Relaxed structures: Ti3NbCN3

One point defect at a time was put into Ti3NbCN3: C vacancy; Ti vacancy (site 3 of 3); Ti-on-Nb antisite. The perfect cell has 32 atoms. Its lattice was held, and the atoms relaxed.

A neutral C vacancy in Ti3NbCN3 (R3m), 32-atom cell, relaxed in PBEsol:
{"group": "R3m", "cell": {"a": 6.036, "c": 29.679}, "sites": [["C", "9b", 0.0004, 0.5002, 0.3724], ["N", "3a", 0, 0, 0.1281], ["N", "3a", 0, 0, 0.6243], ["N", "3a", 0, 0, 0.8757], ["N", "9b", 0.0009, 0.5005, 0.8757], ["N", "9b", 0.167, 0.3339, 0.4617], ["N", "9b", 0.1677, 0.3353, 0.957], ["Nb", "3a", 0, 0, 0.7485], ["Nb", "9b", 0.0061, 0.503, 0.751], ["Ti", "3a", 0, 0, 0.2494], ["Ti", "3a", 0, 0, 0.5022], ["Ti", "3a", 0, 0, 0.9999], ["Ti", "9b", 0.0034, 0.5017, 0.5018], ["Ti", "9b", 0.1679, 0.3358, 0.5832], ["Ti", "9b", 0.1724, 0.3447, 0.3304]]}

A neutral Ti vacancy (site 3 of 3) in Ti3NbCN3 (R3m), 32-atom cell, relaxed in PBEsol:
{"group": "R3m", "cell": {"a": 6.036, "c": 29.679}, "sites": [["C", "3a", 0, 0, 0.3719], ["C", "9b", 0.0032, 0.5016, 0.3725], ["N", "3a", 0, 0, 0.1288], ["N", "3a", 0, 0, 0.623], ["N", "3a", 0, 0, 0.8762], ["N", "9b", 0.0135, 0.5068, 0.6244], ["N", "9b", 0.1691, 0.3382, 0.4621], ["N", "9b", 0.173, 0.346, 0.2076], ["Nb", "3a", 0, 0, 0.7497], ["Nb", "9b", 0.1677, 0.3353, 0.0829], ["Ti", "3a", 0, 0, 0.0002], ["Ti", "3a", 0, 0, 0.4988], ["Ti", "9b", 0.0059, 0.503, 0.9969], ["Ti", "9b", 0.1679, 0.3359, 0.5833], ["Ti", "9b", 0.1708, 0.3416, 0.8379]]}

A neutral Ti-on-Nb antisite in Ti3NbCN3 (R3m), 32-atom cell, relaxed in PBEsol:
{"group": "R3m", "cell": {"a": 6.036, "c": 29.679}, "sites": [["C", "3a", 0, 0, 0.8725], ["C", "9b", 0.0038, 0.5019, 0.8734], ["N", "3a", 0, 0, 0.1233], ["N", "3a", 0, 0, 0.3758], ["N", "3a", 0, 0, 0.6285], ["N", "9b", 0.0004, 0.5002, 0.1234], ["N", "9b", 0.1667, 0.3334, 0.7088], ["N", "9b", 0.1694, 0.3387, 0.961], ["Nb", "9b", 0, 0.5, 0.2493], ["Ti", "3a", 0, 0, 0.0019], ["Ti", "3a", 0, 0, 0.25], ["Ti", "3a", 0, 0, 0.499], ["Ti", "3a", 0, 0, 0.7494], ["Ti", "9b", 0.0023, 0.5012, 0.002], ["Ti", "9b", 0.1668, 0.3336, 0.0824], ["Ti", "9b", 0.1671, 0.3342, 0.8329]]}
